Crystal record: FeCoPt2 (Fm-3m)

This crystal was derived from FeCoNi2 (Fm-3m; itself made from Ni3Fe by substitution) by replacing Ni by Pt.

How was it computed?
Structure relaxed by PBEsol in the program VASP. Also run on that structure: r2SCAN (VASP) and all-electron PBE (FLEUR). Relaxed separately: the machine-learned potential MACE-MPA-0.

Computing times, on virtual CPUs of a shared server
Method | k-points | One run
PBEsol (VASP) | 12×12×12 | not given
PBE (FLEUR) | 12×12×12 | 7.3 min on 1 CPU
r2SCAN (VASP) | 12×12×12 | not given
MACE-MPA-0 | n/a | under 1 s on 1 CPU
One run is the wall time to compute the 4-atom cell from scratch, at fixed geometry with those k-points, plus any analysis of its bands, orbitals and charges, which differs between methods.

A machine-learned potential finds that this structure, once disturbed, distorts and gains at least 172 meV per atom. The density of states is a broadened average over interpolated bands, and can be 20% or more from the value at the Fermi level itself. The Fermi velocity is from interpolated bands, which at times puts it 10 to 20% too low. Bulk FeCoPt2 was computed with parallel spins. At its relaxed geometry under PBEsol, the lower of two antiparallel starts ends about 55 meV per magnetic atom lower, so the moment, gap and stability given are not the ground state's.

Where are the atoms?
The crystal is cubic (Fm-3m). Its primitive cell in extended XYZ format, in Å:
4
Lattice="0 2.9872 2.9872 2.9872 0 2.9872 2.9872 2.9872 0" pbc="T T T"
Fe 0 0 0
Co 2.987 2.987 2.987
Pt 4.481 4.481 4.481
Pt 1.494 1.494 1.494

What does the calculation predict?
Formation energy (eV/atom): PBEsol gives 0.040, MACE-MPA-0 gives −0.013
Spin moment per atom (μB): PBEsol gives 1.40, r2SCAN gives 1.50, PBE gives 1.41
Volume per atom (Å³): PBEsol gives 13.33, MACE-MPA-0 gives 14.07
Density of states at E_F (states/eV per atom): PBEsol gives 1.45, r2SCAN gives 0.66, PBE gives 1.33
Mean Fermi velocity (10⁵ m/s): PBEsol gives 2.5, r2SCAN gives 4.4, PBE gives 2.6

It has no band gap in PBEsol, and the states at the Fermi level are mainly Co d, Pt d and Fe d.

What is known of its stability?
At 0 K, MACE-MPA-0 finds it unstable against strain. In PBEsol it is unstable against its elements.